Relaxed structures: Nb2C

In Nb2C, one Nb atom in 18 was replaced by Ag, Cd or Pb. All runs used one cell of 27 atoms, in which the atoms and the lattice relaxed.

Nb2C (P-3m1), relaxed in r2SCAN+SOC:
{"group": "P-3m1", "cell": {"a": 3.132, "c": 4.984}, "sites": [["C", "1a", 0, 0, 0], ["Nb", "2d", "1/3", "2/3", 0.2507]]}

Ag substituting for Nb in Nb2C (P-3m1), 1 in 18, relaxed in r2SCAN:
{"group": "R3m", "cell": {"a": 9.406, "c": 14.922}, "sites": [["Ag", "3a", 0, 0, 0.9828], ["C", "9b", 0.1004, 0.5502, 0.5494], ["C", "9b", 0.1093, 0.5547, 0.2223], ["C", "9b", 0.1099, 0.5549, 0.8907], ["Nb", "3a", 0, 0, 0.3084], ["Nb", "3a", 0, 0, 0.6365], ["Nb", "9b", 0.2164, 0.1082, 0.1391], ["Nb", "9b", 0.2199, 0.11, 0.8058], ["Nb", "9b", 0.2219, 0.4438, 0.1395], ["Nb", "18c", 0.0009, 0.3297, 0.972]]}

Ag substituting for Nb in Nb2C (P-3m1), 1 in 18, relaxed in PBEsol:
{"group": "R3m", "cell": {"a": 9.334, "c": 14.803}, "sites": [["Ag", "3a", 0, 0, 0.9811], ["C", "9b", 0.1013, 0.5507, 0.55], ["C", "9b", 0.1092, 0.5546, 0.2223], ["C", "9b", 0.1099, 0.5549, 0.8907], ["Nb", "3a", 0, 0, 0.3083], ["Nb", "3a", 0, 0, 0.6365], ["Nb", "9b", 0.2159, 0.108, 0.139], ["Nb", "9b", 0.22, 0.11, 0.8057], ["Nb", "9b", 0.2221, 0.4441, 0.1397], ["Nb", "18c", 0.0009, 0.3298, 0.9719]]}

Ag substituting for Nb in Nb2C (P-3m1), 1 in 18, relaxed in r2SCAN+SOC:
{"group": "R3m", "cell": {"a": 9.406, "c": 14.922}, "sites": [["Ag", "3a", 0, 0, 0.9826], ["C", "9b", 0.1003, 0.5501, 0.5494], ["C", "9b", 0.1093, 0.5547, 0.2223], ["C", "9b", 0.1099, 0.555, 0.8907], ["Nb", "3a", 0, 0, 0.3085], ["Nb", "3a", 0, 0, 0.6365], ["Nb", "9b", 0.2163, 0.1081, 0.1391], ["Nb", "9b", 0.22, 0.11, 0.8057], ["Nb", "9b", 0.2219, 0.4438, 0.1396], ["Nb", "18c", 0.0008, 0.3296, 0.972]]}

Ag substituting for Nb in Nb2C (P-3m1), 1 in 18, relaxed in HSE06:
{"group": "R3m", "cell": {"a": 9.357, "c": 14.862}, "sites": [["Ag", "3a", 0, 0, 0.9821], ["C", "9b", 0.1, 0.55, 0.5495], ["C", "9b", 0.1095, 0.5548, 0.2222], ["C", "9b", 0.11, 0.555, 0.8907], ["Nb", "3a", 0, 0, 0.3081], ["Nb", "3a", 0, 0, 0.636], ["Nb", "9b", 0.2162, 0.1081, 0.1395], ["Nb", "9b", 0.22, 0.11, 0.8062], ["Nb", "9b", 0.2217, 0.4433, 0.1399], ["Nb", "18c", 0.0006, 0.3297, 0.9716]]}

Cd substituting for Nb in Nb2C (P-3m1), 1 in 18, relaxed in r2SCAN:
{"group": "R3m", "cell": {"a": 9.42, "c": 14.973}, "sites": [["C", "9b", 0.1002, 0.5501, 0.5493], ["C", "9b", 0.11, 0.555, 0.2218], ["C", "9b", 0.1101, 0.5551, 0.8906], ["Cd", "3a", 0, 0, 0.9859], ["Nb", "3a", 0, 0, 0.3085], ["Nb", "3a", 0, 0, 0.6358], ["Nb", "9b", 0.2184, 0.1092, 0.1403], ["Nb", "9b", 0.2205, 0.1102, 0.8056], ["Nb", "9b", 0.2218, 0.4435, 0.1392], ["Nb", "18c", 0.0002, 0.3301, 0.9716]]}

Cd substituting for Nb in Nb2C (P-3m1), 1 in 18, relaxed in PBEsol:
{"group": "R3m", "cell": {"a": 9.348, "c": 14.861}, "sites": [["C", "9b", 0.1008, 0.5504, 0.5497], ["C", "9b", 0.1098, 0.5549, 0.2218], ["C", "9b", 0.11, 0.555, 0.8907], ["Cd", "3a", 0, 0, 0.985], ["Nb", "3a", 0, 0, 0.3083], ["Nb", "3a", 0, 0, 0.6357], ["Nb", "9b", 0.2178, 0.1089, 0.1403], ["Nb", "9b", 0.2204, 0.1102, 0.8055], ["Nb", "9b", 0.2219, 0.4438, 0.1394], ["Nb", "18c", 0.0003, 0.3303, 0.9715]]}

Cd substituting for Nb in Nb2C (P-3m1), 1 in 18, relaxed in r2SCAN+SOC:
{"group": "R3m", "cell": {"a": 9.421, "c": 14.97}, "sites": [["C", "9b", 0.1001, 0.5501, 0.5492], ["C", "9b", 0.11, 0.555, 0.2219], ["C", "9b", 0.1102, 0.5551, 0.8906], ["Cd", "3a", 0, 0, 0.9857], ["Nb", "3a", 0, 0, 0.3085], ["Nb", "3a", 0, 0, 0.6358], ["Nb", "9b", 0.2183, 0.1092, 0.1403], ["Nb", "9b", 0.2205, 0.1102, 0.8056], ["Nb", "9b", 0.2218, 0.4435, 0.1392], ["Nb", "18c", 0.0002, 0.3301, 0.9716]]}

Cd substituting for Nb in Nb2C (P-3m1), 1 in 18, relaxed in HSE06:
{"group": "R3m", "cell": {"a": 9.368, "c": 14.911}, "sites": [["C", "9b", 0.0999, 0.5499, 0.5493], ["C", "9b", 0.1101, 0.5551, 0.2218], ["C", "9b", 0.1103, 0.5551, 0.8906], ["Cd", "3a", 0, 0, 0.9855], ["Nb", "3a", 0, 0, 0.3083], ["Nb", "3a", 0, 0, 0.6353], ["Nb", "9b", 0.2183, 0.1092, 0.1406], ["Nb", "9b", 0.2207, 0.1104, 0.8061], ["Nb", "9b", 0.2216, 0.4433, 0.1394], ["Nb", "18c", 0, 0.33, 0.9713]]}

Pb substituting for Nb in Nb2C (P-3m1), 1 in 18, relaxed in r2SCAN:
{"group": "R3m", "cell": {"a": 9.429, "c": 15.079}, "sites": [["C", "9b", 0.1021, 0.551, 0.5504], ["C", "9b", 0.1105, 0.5553, 0.2207], ["C", "9b", 0.111, 0.2219, 0.2233], ["Nb", "3a", 0, 0, 0.3077], ["Nb", "3a", 0, 0, 0.6349], ["Nb", "9b", 0.2194, 0.1097, 0.8049], ["Nb", "9b", 0.2218, 0.4436, 0.8088], ["Nb", "9b", 0.2219, 0.4438, 0.1381], ["Nb", "18c", 0.0018, 0.3346, 0.6369], ["Pb", "3a", 0, 0, 0.9969]]}

Pb substituting for Nb in Nb2C (P-3m1), 1 in 18, relaxed in PBEsol:
{"group": "R3m", "cell": {"a": 9.361, "c": 14.974}, "sites": [["C", "9b", 0.1025, 0.5512, 0.5508], ["C", "9b", 0.1105, 0.5552, 0.2205], ["C", "9b", 0.111, 0.2219, 0.2233], ["Nb", "3a", 0, 0, 0.3074], ["Nb", "3a", 0, 0, 0.6346], ["Nb", "9b", 0.2192, 0.1096, 0.805], ["Nb", "9b", 0.2219, 0.4438, 0.1384], ["Nb", "9b", 0.2219, 0.4438, 0.809], ["Nb", "18c", 0.0018, 0.3344, 0.6368], ["Pb", "3a", 0, 0, 0.9963]]}

Pb substituting for Nb in Nb2C (P-3m1), 1 in 18, relaxed in r2SCAN+SOC:
{"group": "R3m", "cell": {"a": 9.428, "c": 15.079}, "sites": [["C", "9b", 0.102, 0.551, 0.5502], ["C", "9b", 0.1105, 0.5552, 0.2208], ["C", "9b", 0.111, 0.222, 0.2233], ["Nb", "3a", 0, 0, 0.3077], ["Nb", "3a", 0, 0, 0.6349], ["Nb", "9b", 0.2194, 0.1097, 0.8048], ["Nb", "9b", 0.2219, 0.4437, 0.8088], ["Nb", "9b", 0.2219, 0.4439, 0.1382], ["Nb", "18c", 0.0019, 0.3348, 0.6369], ["Pb", "3a", 0, 0, 0.9975]]}

Pb substituting for Nb in Nb2C (P-3m1), 1 in 18, relaxed in HSE06:
{"group": "R3m", "cell": {"a": 9.373, "c": 15.007}, "sites": [["C", "9b", 0.1019, 0.5509, 0.5507], ["C", "9b", 0.1107, 0.5554, 0.2208], ["C", "9b", 0.1109, 0.2218, 0.2232], ["Nb", "3a", 0, 0, 0.3073], ["Nb", "3a", 0, 0, 0.6347], ["Nb", "9b", 0.2195, 0.1097, 0.8054], ["Nb", "9b", 0.2218, 0.4437, 0.1384], ["Nb", "9b", 0.222, 0.4439, 0.8088], ["Nb", "18c", 0.0018, 0.3346, 0.6367], ["Pb", "3a", 0, 0, 0.9964]]}
